Relaxed structures: SnGeSi2O8

Biaxial strain was applied to SnGeSi2O8 in the (001) plane. Positive strain is tensile. Indices refer to the conventional cell of the ordered crystal (Cmmm). The atoms and the rest of the lattice relaxed, so that the only stress is the imposed one.

SnGeSi2O8 (Cmmm), -1.6% biaxial strain in the (001) plane, relaxed in PBE (GPAW):
{"group": "Cmmm", "cell": {"a": 6.119, "b": 6.268, "c": 5.856}, "sites": [["Ge", "2b", 0, 0.5, 0], ["O", "4i", 0, 0.188, 0], ["O", "4j", 0, 0.1764, 0.5], ["O", "8o", 0.2103, 0.5, 0.2353], ["Si", "4k", 0, 0, 0.243], ["Sn", "2c", 0, 0.5, 0.5]]}

SnGeSi2O8 (Cmmm), -0.8% biaxial strain in the (001) plane, relaxed in PBE (GPAW):
{"group": "Cmmm", "cell": {"a": 6.168, "b": 6.319, "c": 5.825}, "sites": [["Ge", "2b", 0, 0.5, 0], ["O", "4i", 0, 0.1871, 0], ["O", "4j", 0, 0.176, 0.5], ["O", "8o", 0.21, 0.5, 0.2353], ["Si", "4k", 0, 0, 0.2432], ["Sn", "2c", 0, 0.5, 0.5]]}

SnGeSi2O8 (Cmmm), +0.8% biaxial strain in the (001) plane, relaxed in PBE (GPAW):
{"group": "Cmmm", "cell": {"a": 6.268, "b": 6.421, "c": 5.769}, "sites": [["Ge", "2b", 0, 0.5, 0], ["O", "4i", 0, 0.1851, 0], ["O", "4j", 0, 0.1751, 0.5], ["O", "8o", 0.2091, 0.5, 0.2353], ["Si", "4k", 0, 0, 0.2436], ["Sn", "2c", 0, 0.5, 0.5]]}

SnGeSi2O8 (Cmmm), +1.6% biaxial strain in the (001) plane, relaxed in PBE (GPAW):
{"group": "Cmmm", "cell": {"a": 6.317, "b": 6.472, "c": 5.743}, "sites": [["Ge", "2b", 0, 0.5, 0], ["O", "4i", 0, 0.1839, 0], ["O", "4j", 0, 0.1745, 0.5], ["O", "8o", 0.2084, 0.5, 0.2353], ["Si", "4k", 0, 0, 0.2437], ["Sn", "2c", 0, 0.5, 0.5]]}

SnGeSi2O8 (Cmmm), +1.6% biaxial strain in the (001) plane, other dimensions held, relaxed in PBE (GPAW):
{"group": "Cmmm", "cell": {"a": 6.317, "b": 6.472, "c": 5.796}, "sites": [["Ge", "2b", 0, 0.5, 0], ["O", "4i", 0, 0.1839, 0], ["O", "4j", 0, 0.1746, 0.5], ["O", "8o", 0.2082, 0.5, 0.2354], ["Si", "4k", 0, 0, 0.2435], ["Sn", "2c", 0, 0.5, 0.5]]}
